Relaxed structures: InGaAsSb

Biaxial strain was applied to InGaAsSb in the (010) plane. Positive strain is tensile. Indices refer to the conventional cell of the ordered crystal (Pmm2). On the tetragonal axes of the simpler crystal in which As and Sb aren't told apart, (010) is of the type {100}. The atoms and the rest of the lattice relaxed, so that the only stress is the imposed one.

InGaAsSb (Pmm2), relaxed in PBEsol+D3(BJ) (GPAW):
{"group": "Pmm2", "cell": {"a": 4.241, "b": 4.277, "c": 6.051}, "sites": [["As", "1c", 0.5, 0, 0.234], ["Ga", "1a", 0, 0, 0.0152], ["In", "1d", 0.5, 0.5, 0.4819], ["Sb", "1b", 0, 0.5, 0.769]]}

InGaAsSb (Pmm2), relaxed in SCAN (VASP):
{"group": "Pmm2", "cell": {"a": 4.292, "b": 4.326, "c": 6.139}, "sites": [["As", "1c", 0.5, 0, 0.2336], ["Ga", "1a", 0, 0, 0.0157], ["In", "1d", 0.5, 0.5, 0.4819], ["Sb", "1b", 0, 0.5, 0.7688]]}

InGaAsSb (Pmm2), -1.5% biaxial strain in the (010) plane, relaxed in r2SCAN (VASP):
{"group": "Pmm2", "cell": {"a": 4.235, "b": 4.38, "c": 6.061}, "sites": [["As", "1c", 0.5, 0, 0.2345], ["Ga", "1a", 0, 0, 0.0143], ["In", "1d", 0.5, 0.5, 0.4791], ["Sb", "1b", 0, 0.5, 0.7721]]}

InGaAsSb (Pmm2), -1.5% biaxial strain in the (010) plane, relaxed in PBEsol (VASP):
{"group": "Pmm2", "cell": {"a": 4.222, "b": 4.371, "c": 6.032}, "sites": [["As", "1c", 0.5, 0, 0.2346], ["Ga", "1a", 0, 0, 0.0141], ["In", "1d", 0.5, 0.5, 0.4791], ["Sb", "1b", 0, 0.5, 0.7722]]}

InGaAsSb (Pmm2), -1.5% biaxial strain in the (010) plane, relaxed in PBEsol+D3(BJ) (GPAW):
{"group": "Pmm2", "cell": {"a": 4.178, "b": 4.325, "c": 5.961}, "sites": [["As", "1c", 0.5, 0, 0.236], ["Ga", "1a", 0, 0, 0.0134], ["In", "1d", 0.5, 0.5, 0.479], ["Sb", "1b", 0, 0.5, 0.7717]]}

InGaAsSb (Pmm2), -1.5% biaxial strain in the (010) plane, relaxed in SCAN (VASP):
{"group": "Pmm2", "cell": {"a": 4.226, "b": 4.365, "c": 6.047}, "sites": [["As", "1c", 0.5, 0, 0.2353], ["Ga", "1a", 0, 0, 0.0133], ["In", "1d", 0.5, 0.5, 0.4799], ["Sb", "1b", 0, 0.5, 0.7715]]}

InGaAsSb (Pmm2), -1.5% biaxial strain in the (010) plane, relaxed in LDA (CP2K):
{"group": "Pmm2", "cell": {"a": 4.192, "b": 4.335, "c": 5.981}, "sites": [["As", "1c", 0.5, 0, 0.2346], ["Ga", "1a", 0, 0, 0.0136], ["In", "1d", 0.5, 0.5, 0.4798], ["Sb", "1b", 0, 0.5, 0.772]]}

InGaAsSb (Pmm2), -0.75% biaxial strain in the (010) plane, relaxed in r2SCAN (VASP):
{"group": "Pmm2", "cell": {"a": 4.268, "b": 4.359, "c": 6.107}, "sites": [["As", "1c", 0.5, 0, 0.2337], ["Ga", "1a", 0, 0, 0.015], ["In", "1d", 0.5, 0.5, 0.4805], ["Sb", "1b", 0, 0.5, 0.7709]]}

InGaAsSb (Pmm2), -0.75% biaxial strain in the (010) plane, relaxed in PBEsol (VASP):
{"group": "Pmm2", "cell": {"a": 4.254, "b": 4.348, "c": 6.078}, "sites": [["As", "1c", 0.5, 0, 0.2338], ["Ga", "1a", 0, 0, 0.0149], ["In", "1d", 0.5, 0.5, 0.4805], ["Sb", "1b", 0, 0.5, 0.7709]]}

InGaAsSb (Pmm2), -0.75% biaxial strain in the (010) plane, relaxed in PBEsol+D3(BJ) (GPAW):
{"group": "Pmm2", "cell": {"a": 4.21, "b": 4.3, "c": 6.006}, "sites": [["As", "1c", 0.5, 0, 0.2349], ["Ga", "1a", 0, 0, 0.0144], ["In", "1d", 0.5, 0.5, 0.4805], ["Sb", "1b", 0, 0.5, 0.7703]]}

InGaAsSb (Pmm2), -0.75% biaxial strain in the (010) plane, relaxed in SCAN (VASP):
{"group": "Pmm2", "cell": {"a": 4.259, "b": 4.344, "c": 6.093}, "sites": [["As", "1c", 0.5, 0, 0.2345], ["Ga", "1a", 0, 0, 0.0143], ["In", "1d", 0.5, 0.5, 0.481], ["Sb", "1b", 0, 0.5, 0.7701]]}

InGaAsSb (Pmm2), -0.75% biaxial strain in the (010) plane, relaxed in LDA (CP2K):
{"group": "Pmm2", "cell": {"a": 4.224, "b": 4.312, "c": 6.027}, "sites": [["As", "1c", 0.5, 0, 0.2337], ["Ga", "1a", 0, 0, 0.0144], ["In", "1d", 0.5, 0.5, 0.4812], ["Sb", "1b", 0, 0.5, 0.7707]]}

InGaAsSb (Pmm2), +0.75% biaxial strain in the (010) plane, relaxed in r2SCAN (VASP):
{"group": "Pmm2", "cell": {"a": 4.32, "b": 4.332, "c": 6.2}, "sites": [["As", "1b", 0, 0.5, 0.7676], ["Ga", "1a", 0, 0, 0.984], ["In", "1d", 0.5, 0.5, 0.5172], ["Sb", "1c", 0.5, 0, 0.2313]]}

InGaAsSb (Pmm2), +0.75% biaxial strain in the (010) plane, relaxed in PBEsol (VASP):
{"group": "Pmm2", "cell": {"a": 4.306, "b": 4.319, "c": 6.17}, "sites": [["As", "1b", 0, 0.5, 0.7676], ["Ga", "1a", 0, 0, 0.9838], ["In", "1d", 0.5, 0.5, 0.5171], ["Sb", "1c", 0.5, 0, 0.2315]]}

InGaAsSb (Pmm2), +0.75% biaxial strain in the (010) plane, relaxed in PBEsol+D3(BJ) (GPAW):
{"group": "Pmm2", "cell": {"a": 4.255, "b": 4.273, "c": 6.097}, "sites": [["As", "1b", 0, 0.5, 0.7669], ["Ga", "1a", 0, 0, 0.984], ["In", "1d", 0.5, 0.5, 0.5168], ["Sb", "1c", 0.5, 0, 0.2323]]}

InGaAsSb (Pmm2), +0.75% biaxial strain in the (010) plane, relaxed in SCAN (VASP):
{"group": "Pmm2", "cell": {"a": 4.309, "b": 4.323, "c": 6.185}, "sites": [["As", "1b", 0, 0.5, 0.767], ["Ga", "1a", 0, 0, 0.9842], ["In", "1d", 0.5, 0.5, 0.5165], ["Sb", "1c", 0.5, 0, 0.2323]]}

InGaAsSb (Pmm2), +0.75% biaxial strain in the (010) plane, relaxed in LDA (CP2K):
{"group": "Pmm2", "cell": {"a": 4.271, "b": 4.288, "c": 6.118}, "sites": [["As", "1b", 0, 0.5, 0.7677], ["Ga", "1a", 0, 0, 0.9844], ["In", "1d", 0.5, 0.5, 0.5164], ["Sb", "1c", 0.5, 0, 0.2316]]}

InGaAsSb (Pmm2), +1.5% biaxial strain in the (010) plane, relaxed in r2SCAN (VASP):
{"group": "Pmm2", "cell": {"a": 4.303, "b": 4.364, "c": 6.246}, "sites": [["As", "1b", 0, 0.5, 0.7681], ["Ga", "1a", 0, 0, 0.9836], ["In", "1d", 0.5, 0.5, 0.5162], ["Sb", "1c", 0.5, 0, 0.2322]]}

InGaAsSb (Pmm2), +1.5% biaxial strain in the (010) plane, relaxed in PBEsol (VASP):
{"group": "Pmm2", "cell": {"a": 4.287, "b": 4.351, "c": 6.216}, "sites": [["As", "1b", 0, 0.5, 0.7682], ["Ga", "1a", 0, 0, 0.9832], ["In", "1d", 0.5, 0.5, 0.516], ["Sb", "1c", 0.5, 0, 0.2326]]}

InGaAsSb (Pmm2), +1.5% biaxial strain in the (010) plane, relaxed in PBEsol+D3(BJ) (GPAW):
{"group": "Pmm2", "cell": {"a": 4.234, "b": 4.305, "c": 6.142}, "sites": [["As", "1b", 0, 0.5, 0.7677], ["Ga", "1a", 0, 0, 0.9833], ["In", "1d", 0.5, 0.5, 0.5155], ["Sb", "1c", 0.5, 0, 0.2335]]}

InGaAsSb (Pmm2), +1.5% biaxial strain in the (010) plane, relaxed in SCAN (VASP):
{"group": "Pmm2", "cell": {"a": 4.295, "b": 4.355, "c": 6.231}, "sites": [["As", "1b", 0, 0.5, 0.7673], ["Ga", "1a", 0, 0, 0.984], ["In", "1d", 0.5, 0.5, 0.5156], ["Sb", "1c", 0.5, 0, 0.2331]]}

InGaAsSb (Pmm2), +1.5% biaxial strain in the (010) plane, relaxed in LDA (CP2K):
{"group": "Pmm2", "cell": {"a": 4.252, "b": 4.32, "c": 6.163}, "sites": [["As", "1b", 0, 0.5, 0.7683], ["Ga", "1a", 0, 0, 0.9838], ["In", "1d", 0.5, 0.5, 0.5152], ["Sb", "1c", 0.5, 0, 0.2327]]}

InGaAsSb (Pmm2), +1.5% biaxial strain in the (010) plane, other dimensions held, relaxed in r2SCAN (VASP):
{"group": "Pmm2", "cell": {"a": 4.339, "b": 4.364, "c": 6.246}, "sites": [["As", "1b", 0, 0.5, 0.7674], ["Ga", "1a", 0, 0, 0.9841], ["In", "1d", 0.5, 0.5, 0.5168], ["Sb", "1c", 0.5, 0, 0.2317]]}

InGaAsSb (Pmm2), +1.5% biaxial strain in the (010) plane, other dimensions held, relaxed in PBEsol (VASP):
{"group": "Pmm2", "cell": {"a": 4.326, "b": 4.351, "c": 6.216}, "sites": [["As", "1b", 0, 0.5, 0.7675], ["Ga", "1a", 0, 0, 0.9839], ["In", "1d", 0.5, 0.5, 0.5167], ["Sb", "1c", 0.5, 0, 0.2319]]}

InGaAsSb (Pmm2), +1.5% biaxial strain in the (010) plane, other dimensions held, relaxed in PBEsol+D3(BJ) (GPAW):
{"group": "Pmm2", "cell": {"a": 4.277, "b": 4.305, "c": 6.142}, "sites": [["As", "1b", 0, 0.5, 0.7668], ["Ga", "1a", 0, 0, 0.9841], ["In", "1d", 0.5, 0.5, 0.5165], ["Sb", "1c", 0.5, 0, 0.2326]]}

InGaAsSb (Pmm2), +1.5% biaxial strain in the (010) plane, other dimensions held, relaxed in SCAN (VASP):
{"group": "Pmm2", "cell": {"a": 4.326, "b": 4.355, "c": 6.231}, "sites": [["As", "1b", 0, 0.5, 0.7669], ["Ga", "1a", 0, 0, 0.9844], ["In", "1d", 0.5, 0.5, 0.516], ["Sb", "1c", 0.5, 0, 0.2327]]}

InGaAsSb (Pmm2), +1.5% biaxial strain in the (010) plane, other dimensions held, relaxed in LDA (CP2K):
{"group": "Pmm2", "cell": {"a": 4.291, "b": 4.32, "c": 6.163}, "sites": [["As", "1b", 0, 0.5, 0.7675], ["Ga", "1a", 0, 0, 0.9845], ["In", "1d", 0.5, 0.5, 0.516], ["Sb", "1c", 0.5, 0, 0.232]]}
